RuFe8 (I4/mmm)

This crystal was built from MnCo8 (I4/mmm) by replacing Mn by Ru, then replacing Co by Fe.

Structure relaxed by PBEsol in the program VASP. Also run on that structure: r2SCAN (VASP) and TM (VASP).

Computing times, on virtual CPUs of a shared Intel Xeon server
Method | k-points | One run
PBEsol (VASP) | 9×9×9 | not given
r2SCAN (VASP) | 9×9×9 | not given
TM (VASP) | 9×9×9 | not given
PBEsol+DMFT (w2dynamics) | 10×10×10 | 7.8 min on 16 CPUs
One run is the wall time to compute the 9-atom cell from scratch, at fixed geometry with those k-points, plus any analysis of its bands, orbitals and charges, which differs between methods. DMFT's k-points and times are for primitive cells, which can have fewer atoms, and one run covers its bands and all the iterations of its loop.

TM is Tao and Mo's meta-GGA, which comes from an expansion of the density matrix. The density of states is a broadened average over interpolated bands, and can be 20% or more from the value at the Fermi level itself. The spins were started parallel, and another order may lie lower.

The crystal is tetragonal (I4/mmm). Its primitive cell in fractional coordinates:
a, b, c = 5.499, 5.499, 5.499 Å; α, β, γ = 95.82°, 95.82°, 142.86°
Ru 0 0 0
Fe 0.3297 0.3297 0.6594
Fe 0.6703 0.6703 0.3406
Fe 0.3297 0.6703 0
Fe 0.6703 0.3297 0
Fe 0 0.3367 0.3367
Fe 0 0.6633 0.6633
Fe 0.3367 0 0.3367
Fe 0.6633 0 0.6633

In PBEsol it is unstable against its elements.

Spin moment per atom (μB): r2SCAN gives 2.38, TM gives 0.96
Density of states at E_F (states/eV per atom): r2SCAN gives 1.07, TM gives 1.16

The machine-learned potential MACE-MPA-0 has no result, as it relaxes the crystal to another structure. Dynamical mean-field theory (PBEsol+DMFT in w2dynamics; U = 6.6 eV and J = 0.82 eV on Fe d; U = 4.7 eV and J = 0.62 eV on Ru d) describes the paramagnet at 600 K. Such results depend on U and J. The paramagnet is a Fermi liquid. It has a mass enhancement of 2.0 and unscreened d moments of up to 0.8 μB.